Relaxed structures: MgCd3S3Se

One point defect at a time was put into MgCd3S3Se: S vacancy (site 1 of 3); Cd vacancy (site 3 of 3). The perfect cell has 32 atoms. Its lattice was held, and the atoms relaxed.

MgCd3S3Se (P3m1), relaxed in r2SCAN:
{"group": "P3m1", "cell": {"a": 4.171, "c": 13.58}, "sites": [["Cd", "1a", 0, 0, 0.2523], ["Cd", "1a", 0, 0, 0.755], ["Cd", "1c", "2/3", "1/3", 0.003], ["Mg", "1c", "2/3", "1/3", 0.4899], ["S", "1a", 0, 0, 0.4403], ["S", "1a", 0, 0, 0.9424], ["S", "1c", "2/3", "1/3", 0.191], ["Se", "1c", "2/3", "1/3", 0.6801]]}

A neutral S vacancy (site 1 of 3) in MgCd3S3Se (P3m1), 32-atom cell, relaxed in r2SCAN:
{"group": "P3m1", "cell": {"a": 8.341, "c": 13.58}, "sites": [["Cd", "1a", 0, 0, 0.3139], ["Cd", "1a", 0, 0, 0.7541], ["Cd", "1b", "1/3", "2/3", 0.9982], ["Cd", "3d", 0.3288, 0.1644, 0.0101], ["Cd", "3d", 0.5019, 0.0038, 0.7537], ["Cd", "3d", 0.502, 0.0041, 0.2435], ["Mg", "1b", "1/3", "2/3", 0.4902], ["Mg", "3d", 0.343, 0.1715, 0.4819], ["S", "1a", 0, 0, 0.94], ["S", "1b", "1/3", "2/3", 0.1866], ["S", "3d", 0.0034, 0.5017, 0.4356], ["S", "3d", 0.3155, 0.1578, 0.1984], ["S", "3d", 0.5025, 0.0051, 0.9419], ["Se", "1b", "1/3", "2/3", 0.6809], ["Se", "3d", 0.3306, 0.1653, 0.6725]]}

A neutral S vacancy (site 1 of 3) in MgCd3S3Se (P3m1), 32-atom cell, relaxed in PBEsol:
{"group": "P3m1", "cell": {"a": 8.285, "c": 13.464}, "sites": [["Cd", "1a", 0, 0, 0.3097], ["Cd", "1a", 0, 0, 0.7551], ["Cd", "1b", "1/3", "2/3", 0.9977], ["Cd", "3d", 0.3291, 0.1646, 0.01], ["Cd", "3d", 0.5015, 0.003, 0.2442], ["Cd", "3d", 0.5024, 0.0047, 0.754], ["Mg", "1b", "1/3", "2/3", 0.4906], ["Mg", "3d", 0.3371, 0.1686, 0.4799], ["S", "1a", 0, 0, 0.9413], ["S", "1b", "1/3", "2/3", 0.1862], ["S", "3d", 0.0036, 0.5018, 0.4351], ["S", "3d", 0.3158, 0.1579, 0.1989], ["S", "3d", 0.5026, 0.0053, 0.9425], ["Se", "1b", "1/3", "2/3", 0.6827], ["Se", "3d", 0.3301, 0.1651, 0.673]]}

A neutral Cd vacancy (site 3 of 3) in MgCd3S3Se (P3m1), 32-atom cell, spin-polarized, relaxed in r2SCAN:
{"group": "P3m1", "cell": {"a": 8.341, "c": 13.58}, "sites": [["Cd", "1a", 0, 0, 0.2521], ["Cd", "1b", "1/3", "2/3", 0], ["Cd", "3d", 0.3211, 0.1605, 0.0004], ["Cd", "3d", 0.5002, 0.0005, 0.2518], ["Cd", "3d", 0.504, 0.0079, 0.7544], ["Mg", "1b", "1/3", "2/3", 0.4892], ["Mg", "3d", 0.3323, 0.1662, 0.4929], ["S", "1a", 0, 0, 0.4405], ["S", "1a", 0, 0, 0.9322], ["S", "1b", "1/3", "2/3", 0.19], ["S", "3d", 0.3332, 0.1666, 0.1903], ["S", "3d", 0.5003, 0.0007, 0.4414], ["S", "3d", 0.5011, 0.0022, 0.9417], ["Se", "1b", "1/3", "2/3", 0.6818], ["Se", "3d", 0.3114, 0.1557, 0.6853]]}

A neutral Cd vacancy (site 3 of 3) in MgCd3S3Se (P3m1), 32-atom cell, spin-polarized, relaxed in PBEsol:
{"group": "P3m1", "cell": {"a": 8.285, "c": 13.464}, "sites": [["Cd", "1a", 0, 0, 0.2518], ["Cd", "1b", "1/3", "2/3", 0.9991], ["Cd", "3d", 0.3201, 0.16, 0.0001], ["Cd", "3d", 0.5003, 0.0006, 0.2514], ["Cd", "3d", 0.5051, 0.0101, 0.7538], ["Mg", "1b", "1/3", "2/3", 0.4888], ["Mg", "3d", 0.332, 0.166, 0.4941], ["S", "1a", 0, 0, 0.4399], ["S", "1a", 0, 0, 0.9297], ["S", "1b", "1/3", "2/3", 0.1895], ["S", "3d", 0.333, 0.1665, 0.1898], ["S", "3d", 0.5006, 0.0012, 0.4408], ["S", "3d", 0.5013, 0.0026, 0.9416], ["Se", "1b", "1/3", "2/3", 0.683], ["Se", "3d", 0.3041, 0.152, 0.688]]}
